Relaxed structures: LiYCu2P2

Superlattices of LiYCu2P2 and LiLaCu2P2 were built with (0001) interfaces. Each has n planes of Y and then n of La, and n was varied. Each stands free: its atoms and lattice relaxed, so the two kinds of layer share one in-plane lattice. The two pure crystals are given unstrained, in the same structure.

LiYCu2P2 (P-3m1), relaxed in r2SCAN (VASP):
{"group": "P-3m1", "cell": {"a": 3.963, "c": 6.6}, "sites": [["Cu", "2d", "1/3", "2/3", 0.1688], ["Li", "1a", 0, 0, 0], ["P", "2d", "1/3", "2/3", 0.7633], ["Y", "1b", 0, 0, 0.5]]}

LiYCu2P2 (P-3m1), relaxed in PBEsol (Quantum ESPRESSO):
{"group": "P-3m1", "cell": {"a": 3.933, "c": 6.469}, "sites": [["Cu", "2d", "1/3", "2/3", 0.1655], ["Li", "1a", 0, 0, 0], ["P", "2d", "1/3", "2/3", 0.7635], ["Y", "1b", 0, 0, 0.5]]}

LiYCu2P2 (P-3m1), relaxed in AM05 (VASP):
{"group": "P-3m1", "cell": {"a": 3.938, "c": 6.465}, "sites": [["Cu", "2d", "1/3", "2/3", 0.1643], ["Li", "1a", 0, 0, 0], ["P", "2d", "1/3", "2/3", 0.7635], ["Y", "1b", 0, 0, 0.5]]}

Li2LaYCu4P4 (P-3m1), 1 + 1 superlattice, relaxed in PBEsol (Quantum ESPRESSO):
{"group": "P-3m1", "cell": {"a": 3.967, "c": 13.214}, "sites": [["Cu", "2d", "1/3", "2/3", 0.3374], ["Cu", "2d", "1/3", "2/3", 0.8217], ["La", "1a", 0, 0, 0], ["Li", "2c", 0, 0, 0.2549], ["P", "2d", "1/3", "2/3", 0.1421], ["P", "2d", "1/3", "2/3", 0.6282], ["Y", "1b", 0, 0, 0.5]]}

Li2LaYCu4P4 (P-3m1), 1 + 1 superlattice, relaxed in AM05 (VASP):
{"group": "P-3m1", "cell": {"a": 3.972, "c": 13.206}, "sites": [["Cu", "2d", "1/3", "2/3", 0.3368], ["Cu", "2d", "1/3", "2/3", 0.8212], ["La", "1a", 0, 0, 0], ["Li", "2c", 0, 0, 0.2548], ["P", "2d", "1/3", "2/3", 0.1419], ["P", "2d", "1/3", "2/3", 0.6282], ["Y", "1b", 0, 0, 0.5]]}

Li2LaYCu4P4 (P-3m1), 2 + 2 superlattice, relaxed in r2SCAN (VASP):
{"group": "P-3m1", "cell": {"a": 4.003, "c": 26.897}, "sites": [["Cu", "2d", "1/3", "2/3", 0.0395], ["Cu", "2d", "1/3", "2/3", 0.2966], ["Cu", "2d", "1/3", "2/3", 0.5414], ["Cu", "2d", "1/3", "2/3", 0.7834], ["La", "2c", 0, 0, 0.128], ["Li", "1a", 0, 0, 0], ["Li", "1b", 0, 0, 0.5], ["Li", "2c", 0, 0, 0.2549], ["P", "2d", "1/3", "2/3", 0.1989], ["P", "2d", "1/3", "2/3", 0.4421], ["P", "2d", "1/3", "2/3", 0.6863], ["P", "2d", "1/3", "2/3", 0.9428], ["Y", "2c", 0, 0, 0.3778]]}

Li2LaYCu4P4 (P-3m1), 2 + 2 superlattice, relaxed in PBEsol (Quantum ESPRESSO):
{"group": "P-3m1", "cell": {"a": 3.967, "c": 26.437}, "sites": [["Cu", "2d", "1/3", "2/3", 0.0394], ["Cu", "2d", "1/3", "2/3", 0.297], ["Cu", "2d", "1/3", "2/3", 0.5404], ["Cu", "2d", "1/3", "2/3", 0.7826], ["La", "2c", 0, 0, 0.1283], ["Li", "1a", 0, 0, 0], ["Li", "1b", 0, 0, 0.5], ["Li", "2c", 0, 0, 0.2557], ["P", "2d", "1/3", "2/3", 0.1993], ["P", "2d", "1/3", "2/3", 0.4423], ["P", "2d", "1/3", "2/3", 0.6859], ["P", "2d", "1/3", "2/3", 0.9428], ["Y", "2c", 0, 0, 0.3782]]}

Li2LaYCu4P4 (P-3m1), 2 + 2 superlattice, relaxed in AM05 (SIESTA):
{"group": "P-3m1", "cell": {"a": 3.979, "c": 26.341}, "sites": [["Cu", "2d", "1/3", "2/3", 0.0382], ["Cu", "2d", "1/3", "2/3", 0.2955], ["Cu", "2d", "1/3", "2/3", 0.5384], ["Cu", "2d", "1/3", "2/3", 0.7808], ["La", "2c", 0, 0, 0.1285], ["Li", "1a", 0, 0, 0], ["Li", "1b", 0, 0, 0.5], ["Li", "2c", 0, 0, 0.2561], ["P", "2d", "1/3", "2/3", 0.1997], ["P", "2d", "1/3", "2/3", 0.4421], ["P", "2d", "1/3", "2/3", 0.6851], ["P", "2d", "1/3", "2/3", 0.9427], ["Y", "2c", 0, 0, 0.3784]]}

LiLaCu2P2 (P-3m1), relaxed in PBEsol (Quantum ESPRESSO):
{"group": "P-3m1", "cell": {"a": 4.002, "c": 6.75}, "sites": [["Cu", "2d", "1/3", "2/3", 0.154], ["La", "1b", 0, 0, 0.5], ["Li", "1a", 0, 0, 0], ["P", "2d", "1/3", "2/3", 0.7766]]}

LiLaCu2P2 (P-3m1), relaxed in AM05 (VASP):
{"group": "P-3m1", "cell": {"a": 4.006, "c": 6.744}, "sites": [["Cu", "2d", "1/3", "2/3", 0.1526], ["La", "1b", 0, 0, 0.5], ["Li", "1a", 0, 0, 0], ["P", "2d", "1/3", "2/3", 0.7763]]}
